Relaxed structures: SiSeS

In SiSeS, every Si atom was replaced by Ge, Zr or Sn. Each began in the structure of SiSeS, and the atoms and the lattice relaxed within its symmetry.

SiSeS (P2/m), relaxed in r2SCAN+D3(BJ) (our DFT code):
{"group": "P2/m", "cell": {"a": 5.835, "b": 3.38, "c": 6.043, "beta": 91.1}, "sites": [["S", "2n", 0.173, 0.5, 0.2109], ["Se", "2m", 0.3297, 0, 0.7589], ["Si", "1a", 0, 0, 0], ["Si", "1e", 0.5, 0.5, 0]]}

GeSeS (P2/m), relaxed in rVV10 (our DFT code):
{"group": "P2/m", "cell": {"a": 5.949, "b": 3.588, "c": 6.218, "beta": 90.51}, "sites": [["Ge", "1a", 0, 0, 0], ["Ge", "1f", 0, 0.5, 0.5], ["S", "2n", 0.2331, 0.5, 0.1698], ["Se", "2m", 0.2627, 0, 0.6697]]}

ZrSeS (P2/m), relaxed in LDA (CP2K):
{"group": "P2/m", "cell": {"a": 5.858, "b": 3.64, "c": 6.302, "beta": 91.07}, "sites": [["S", "2n", 0.2421, 0.5, 0.1712], ["Se", "2m", 0.2759, 0, 0.6713], ["Zr", "1a", 0, 0, 0], ["Zr", "1f", 0, 0.5, 0.5]]}

SnSeS (P2/m), relaxed in LDA (CP2K):
{"group": "P2/m", "cell": {"a": 5.784, "b": 3.723, "c": 6.437, "beta": 90.72}, "sites": [["S", "2n", 0.2481, 0.5, 0.1695], ["Se", "2m", 0.2756, 0, 0.6697], ["Sn", "1a", 0, 0, 0], ["Sn", "1f", 0, 0.5, 0.5]]}

GeSeS (P2/m), held on the lattice of SiSeS, relaxed in r2SCAN+D3(BJ) (our DFT code):
{"group": "P2/m", "cell": {"a": 5.835, "b": 3.38, "c": 6.042, "beta": 91.11}, "sites": [["Ge", "1a", 0, 0, 0], ["Ge", "1e", 0.5, 0.5, 0], ["S", "2n", 0.1722, 0.5, 0.2277], ["Se", "2m", 0.3285, 0, 0.7442]]}

GeSeS (P2/m), held on the lattice of SiSeS, relaxed in rVV10 (our DFT code):
{"group": "P2/m", "cell": {"a": 5.939, "b": 3.445, "c": 6.025, "beta": 91.08}, "sites": [["Ge", "1a", 0, 0, 0], ["Ge", "1e", 0.5, 0.5, 0], ["S", "2n", 0.1722, 0.5, 0.2348], ["Se", "2m", 0.3275, 0, 0.7343]]}

GeSeS (P2/m), held on the lattice of SiSeS, relaxed in LDA (CP2K):
{"group": "P2/m", "cell": {"a": 5.79, "b": 3.352, "c": 5.908, "beta": 91.21}, "sites": [["Ge", "1a", 0, 0, 0], ["Ge", "1e", 0.5, 0.5, 0], ["S", "2n", 0.1729, 0.5, 0.2328], ["Se", "2m", 0.3275, 0, 0.7364]]}
